Relaxed structures: InGaAl2P4

One point defect at a time was put into InGaAl2P4: P vacancy (next to 3 Al and 1 Ga); Li interstitial. The perfect cell has 32 atoms. Its lattice was held, and the atoms relaxed.

InGaAl2P4 (P3m1), relaxed in PBEsol (VASP):
{"group": "P3m1", "cell": {"a": 3.922, "c": 12.934}, "sites": [["Al", "1c", "2/3", "1/3", 0.5082], ["Al", "1c", "2/3", "1/3", 0.9934], ["Ga", "1a", 0, 0, 0.7519], ["In", "1a", 0, 0, 0.2535], ["P", "1a", 0, 0, 0.4499], ["P", "1a", 0, 0, 0.935], ["P", "1c", "2/3", "1/3", 0.1759], ["P", "1c", "2/3", "1/3", 0.6922]]}

A neutral P vacancy (next to 3 Al and 1 Ga) in InGaAl2P4 (P3m1), 32-atom cell, spin-polarized, relaxed in PBEsol (VASP):
{"group": "P3m1", "cell": {"a": 7.843, "c": 12.934}, "sites": [["Al", "1b", "1/3", "2/3", 0.5059], ["Al", "1b", "1/3", "2/3", 0.9958], ["Al", "3d", 0.3306, 0.1653, 0.5123], ["Al", "3d", 0.3352, 0.1676, 0.9865], ["Ga", "1a", 0, 0, 0.7871], ["Ga", "3d", 0.5006, 0.0013, 0.7484], ["In", "1a", 0, 0, 0.2529], ["In", "3d", 0.5021, 0.0042, 0.2519], ["P", "1a", 0, 0, 0.4492], ["P", "1b", "1/3", "2/3", 0.1782], ["P", "1b", "1/3", "2/3", 0.6897], ["P", "3d", 0.0039, 0.5019, 0.9319], ["P", "3d", 0.3243, 0.1622, 0.698], ["P", "3d", 0.3307, 0.1653, 0.1694], ["P", "3d", 0.5014, 0.0028, 0.4504]]}

A neutral Li interstitial in InGaAl2P4 (P3m1), 32-atom cell, spin-polarized, relaxed in PBEsol (VASP):
{"group": "P3m1", "cell": {"a": 7.843, "c": 12.934}, "sites": [["Al", "1a", 0, 0, 0.516], ["Al", "1a", 0, 0, 0.996], ["Al", "3d", 0.0023, 0.5011, 0.5147], ["Al", "3d", 0.5044, 0.0089, 0.9932], ["Ga", "1c", "2/3", "1/3", 0.7479], ["Ga", "3d", 0.167, 0.3341, 0.7556], ["In", "1c", "2/3", "1/3", 0.2643], ["In", "3d", 0.1643, 0.3286, 0.261], ["Li", "1b", "1/3", "2/3", 0.1078], ["P", "1a", 0, 0, 0.1788], ["P", "1a", 0, 0, 0.6995], ["P", "1c", "2/3", "1/3", 0.4589], ["P", "1c", "2/3", "1/3", 0.9323], ["P", "3d", 0.0023, 0.5011, 0.6974], ["P", "3d", 0.1663, 0.3326, 0.456], ["P", "3d", 0.1677, 0.3354, 0.9408], ["P", "3d", 0.5014, 0.0028, 0.1787]]}
